Trigonal MgCuO2 from first principles

This crystal was derived from MgZnO2 (R3m; itself made from ZnO by substitution) by replacing Zn by Cu.

The geometry is from r2SCAN (VASP, 520 eV cutoff) under symmetry constraints. Values from PBEsol (VASP) and the machine-learned potential MACE-MPA-0 follow a separate relaxation.

Computing times, on virtual CPUs of a shared server
Method | k-points | One run
r2SCAN (VASP) | 14×14×14 | not given
r2SCAN (GPAW) | 14×14×14 | 14 min on 8 CPUs
PBEsol (VASP) | 14×14×14 | not given
revTPSS (VASP) | 14×14×14 | not given
MACE-MPA-0 | n/a | under 1 s on 1 CPU
One run is the wall time to compute the 4-atom cell from scratch, at fixed geometry with those k-points, plus any analysis of its bands, orbitals and charges, which differs between methods.

The density of states is a broadened average over interpolated bands, and can be 20% or more from the value at the Fermi level itself. The Fermi velocity is from interpolated bands, which at times puts it 10 to 20% too low.

Property | r2SCAN | PBEsol | MACE-MPA-0
Formation energy (eV/atom) | −1.678 | −1.534 | −1.632
Volume per atom (Å³) | 11.53 | 11.51 | 11.98
Bulk modulus (GPa) | n/a | n/a | 119
Density of states at E_F (states/eV per atom) | 0.70 | 0.75 | n/a
Highest phonon at Γ (cm⁻¹) | n/a | 575 | 530
Mean Fermi velocity (10⁵ m/s) | 2.0 | 1.9 | n/a

It has no band gap in r2SCAN, and the states at the Fermi level are mainly Cu d and O p.

At 0 K, PBEsol finds no imaginary vibration at the zone centre.

The crystal is trigonal (R3m). Its primitive cell in POSCAR format:
MgCuO2
1.0
1.6012 2.7734 0
-1.6012 2.7734 0
0 -1.849 5.1921
O Mg Cu
2 1 1
Direct
0.3719 0.3719 0.1158
0.8734 0.8734 0.6202
0.0027 0.0027 0.008
0.502 0.502 0.506